Relaxed structures: VCoNiSi3

One point defect at a time was put into VCoNiSi3: Co-on-Si antisite (next to 3 Co and 1 Ni); V vacancy. The perfect cell has 24 atoms. Its lattice was held, and the atoms relaxed.

A neutral Co-on-Si antisite (next to 3 Co and 1 Ni) in VCoNiSi3 (R3m), 24-atom cell, spin-polarized, relaxed in PBEsol (VASP):
{"group": "R3m", "cell": {"a": 7.558, "c": 18.757}, "sites": [["Co", "3a", 0, 0, 0.1209], ["Co", "3a", 0, 0, 0.5012], ["Co", "9b", 0.1687, 0.3374, 0.8331], ["Ni", "3a", 0, 0, 0.9896], ["Ni", "9b", 0.0002, 0.5001, 0.0025], ["Si", "3a", 0, 0, 0.6262], ["Si", "3a", 0, 0, 0.8692], ["Si", "9b", 0.0008, 0.5004, 0.8745], ["Si", "9b", 0.1671, 0.3341, 0.46], ["Si", "9b", 0.169, 0.3381, 0.9571], ["V", "3a", 0, 0, 0.3788], ["V", "9b", 0.1737, 0.3474, 0.7108]]}

A neutral V vacancy in VCoNiSi3 (R3m), 24-atom cell, relaxed in PBEsol (VASP):
{"group": "R3m", "cell": {"a": 7.558, "c": 18.757}, "sites": [["Co", "3a", 0, 0, 0.5062], ["Co", "9b", 0, 0.5, 0.4983], ["Ni", "3a", 0, 0, 0.0005], ["Ni", "9b", 0.167, 0.3341, 0.3323], ["Si", "3a", 0, 0, 0.1253], ["Si", "3a", 0, 0, 0.6255], ["Si", "3a", 0, 0, 0.8747], ["Si", "9b", 0.001, 0.5005, 0.624], ["Si", "9b", 0.0052, 0.5026, 0.8745], ["Si", "9b", 0.0078, 0.5039, 0.1244], ["V", "9b", 0.1679, 0.3358, 0.7101]]}
